Relaxed structures: La2ScPt3Si4

One point defect at a time was put into La2ScPt3Si4: La vacancy; Sc-on-Pt antisite (4-fold site); Sc-on-Pt antisite (5-fold site). The perfect cell has 30 atoms. Its lattice was held, and the atoms relaxed.

La2ScPt3Si4 (P-4m2), relaxed in r2SCAN:
{"group": "P-4m2", "cell": {"a": 4.263, "c": 10.583}, "sites": [["La", "2g", 0, 0.5, 0.7368], ["Pt", "1b", 0.5, 0.5, 0], ["Pt", "2g", 0, 0.5, 0.3876], ["Sc", "1a", 0, 0, 0], ["Si", "1c", 0.5, 0.5, 0.5], ["Si", "1d", 0, 0, 0.5], ["Si", "2g", 0, 0.5, 0.1514]]}

La2ScPt3Si4 (P-4m2), relaxed in PBEsol:
{"group": "P-4m2", "cell": {"a": 4.232, "c": 10.481}, "sites": [["La", "2g", 0, 0.5, 0.7371], ["Pt", "1b", 0.5, 0.5, 0], ["Pt", "2g", 0, 0.5, 0.3863], ["Sc", "1a", 0, 0, 0], ["Si", "1c", 0.5, 0.5, 0.5], ["Si", "1d", 0, 0, 0.5], ["Si", "2g", 0, 0.5, 0.1511]]}

A neutral La vacancy in La2ScPt3Si4 (P-4m2), 30-atom cell, relaxed in r2SCAN:
29
Lattice="4.2634 4.2634 0 -4.2634 8.5267 0 0 0 10.5831" pbc="T T T"
Pt -2.132 6.395 0.01
Sc 0.075 0.186 0.123
Sc -0.075 4.077 0.123
Si 2.132 4.263 1.586
Si -2.04 8.465 1.644
Si 2.04 8.589 1.644
La 0.069 6.383 2.761
La -0.069 10.671 2.761
Pt -2.104 4.284 4.101
Pt 2.132 4.263 4.051
Pt -2.16 8.506 4.101
Si 2.086 2.134 5.247
Si 2.178 6.393 5.247
Si 0.028 4.227 5.262
Si 4.235 4.3 5.262
Si -2.132 6.395 5.31
Si 0 8.527 5.282
Pt 0 2.132 6.496
Pt 0.02 6.387 6.477
Pt -0.02 10.666 6.477
La 2.132 4.263 7.832
La -2.128 8.54 7.788
La 2.128 8.513 7.788
Si 0 2.132 8.926
Si -0.036 6.303 9.027
Si 0.036 10.751 9.027
Pt 2.08 6.364 10.534
Sc 0 8.527 10.545
Pt -2.08 10.69 10.534

A neutral La vacancy in La2ScPt3Si4 (P-4m2), 30-atom cell, relaxed in PBEsol:
29
Lattice="4.2324 4.2324 0 -4.2324 8.4647 0 0 0 10.4807" pbc="T T T"
Pt -2.116 6.349 0.009
Sc 0.075 0.166 0.118
Sc -0.075 4.066 0.118
Si 2.116 4.232 1.567
Si -2.011 8.417 1.616
Si 2.011 8.512 1.616
La 0.057 6.338 2.739
La -0.057 10.591 2.739
Pt 2.116 4.232 4.001
Pt -2.085 4.251 4.046
Pt -2.147 8.446 4.046
Si 2.077 2.118 5.2
Si 0.028 4.207 5.219
Si 4.204 4.258 5.219
Si 2.156 6.346 5.2
Si 0 8.465 5.223
Si -2.116 6.349 5.261
Pt 0 2.116 6.446
Pt 0.019 6.347 6.431
Pt -0.019 10.582 6.431
La 2.114 8.45 7.714
La -2.114 8.48 7.714
La 2.116 4.232 7.757
Si 0 2.116 8.855
Si -0.035 6.248 8.934
Si 0.035 10.681 8.934
Pt 2.067 6.323 10.44
Sc 0 8.465 10.422
Pt -2.067 10.607 10.44

A neutral Sc-on-Pt antisite (4-fold site) in La2ScPt3Si4 (P-4m2), 30-atom cell, relaxed in r2SCAN:
{"group": "C222", "cell": {"a": 6.029, "b": 18.088, "c": 10.583}, "sites": [["La", "4k", 0.25, 0.25, 0.7329], ["La", "8l", 0.2496, 0.0846, 0.2701], ["Pt", "4g", 0, 0.1622, 0], ["Pt", "4k", 0.25, 0.25, 0.3903], ["Pt", "8l", 0.2488, 0.0835, 0.6108], ["Sc", "2a", 0, 0, 0], ["Sc", "2b", 0, 0.5, 0], ["Sc", "4g", 0, 0.3259, 0], ["Si", "2c", 0, 0.5, 0.5], ["Si", "2d", 0, 0, 0.5], ["Si", "4h", 0, 0.1671, 0.5], ["Si", "4h", 0, 0.3337, 0.5], ["Si", "4k", 0.25, 0.25, 0.157], ["Si", "8l", 0.2468, 0.0865, 0.8453]]}

A neutral Sc-on-Pt antisite (4-fold site) in La2ScPt3Si4 (P-4m2), 30-atom cell, relaxed in PBEsol:
{"group": "C222", "cell": {"a": 5.985, "b": 17.956, "c": 10.481}, "sites": [["La", "4k", 0.25, 0.25, 0.7333], ["La", "8l", 0.2499, 0.4156, 0.2696], ["Pt", "4g", 0, 0.1633, 0], ["Pt", "4k", 0.25, 0.25, 0.3887], ["Pt", "8l", 0.2487, 0.0836, 0.6117], ["Sc", "2a", 0, 0, 0], ["Sc", "2b", 0, 0.5, 0], ["Sc", "4g", 0, 0.3269, 0], ["Si", "2c", 0, 0.5, 0.5], ["Si", "2d", 0, 0, 0.5], ["Si", "4h", 0, 0.1672, 0.5], ["Si", "4h", 0, 0.3336, 0.5], ["Si", "4k", 0.25, 0.25, 0.1559], ["Si", "8l", 0.245, 0.0869, 0.845]]}

A neutral Sc-on-Pt antisite (5-fold site) in La2ScPt3Si4 (P-4m2), 30-atom cell, relaxed in r2SCAN:
30
Lattice="4.2634 4.2634 0 -4.2634 8.5267 0 0 0 10.5831" pbc="T T T"
Sc 0.046 4.226 0.001
Sc 4.217 4.301 0.001
Pt -2.132 6.395 0.044
Pt 2.135 6.4 0.019
Sc 0 8.527 0.038
Pt -2.135 10.653 0.019
Si -2.102 4.247 1.59
Si 2.132 4.263 1.649
Si -2.161 8.543 1.59
La 0 2.132 2.7
La -0.042 6.439 2.668
La 0.042 10.615 2.668
Pt -2.129 4.262 4.114
Pt 2.132 4.263 4.145
Pt -2.134 8.529 4.114
Si -0.028 4.593 5.247
Si 1.809 6.419 5.241
Si -1.809 10.634 5.241
Si 0.028 12.461 5.247
Si -2.132 6.395 5.287
Si 0 8.527 5.302
Sc 0 2.132 6.146
Pt -0.113 6.504 6.651
Pt 0.113 10.549 6.651
La 2.132 4.263 7.766
La 2.133 8.5 7.875
La -2.133 8.553 7.875
Si 0 2.132 8.95
Si -0.047 6.395 9.078
Si 0.047 10.659 9.078

A neutral Sc-on-Pt antisite (5-fold site) in La2ScPt3Si4 (P-4m2), 30-atom cell, relaxed in PBEsol:
30
Lattice="4.2324 4.2324 0 -4.2324 8.4647 0 0 0 10.4807" pbc="T T T"
Pt 2.112 2.113 0.017
Sc 0.044 4.197 0.001
Sc 4.189 4.268 0.001
Pt -2.116 6.349 0.045
Pt 2.12 6.352 0.017
Sc 0 8.465 0.037
Si -2.086 4.216 1.572
Si 2.116 4.232 1.627
Si -2.147 8.481 1.572
La -0.042 6.391 2.647
La 0.042 10.539 2.647
La 0 2.116 2.688
Pt -2.116 4.233 4.051
Pt 2.116 4.232 4.088
Pt -2.117 8.464 4.051
Si -0.029 4.537 5.194
Si -2.116 6.349 5.234
Si 1.817 6.373 5.186
Si 0 8.465 5.246
Si -1.817 10.556 5.186
Si 0.029 12.392 5.194
Sc 0 2.116 6.138
Pt -0.103 6.45 6.588
Pt 0.103 10.48 6.588
La 2.116 4.232 7.697
La 2.117 8.437 7.797
La -2.117 8.492 7.797
Si 0 2.116 8.875
Si -0.044 6.348 8.993
Si 0.044 10.582 8.993
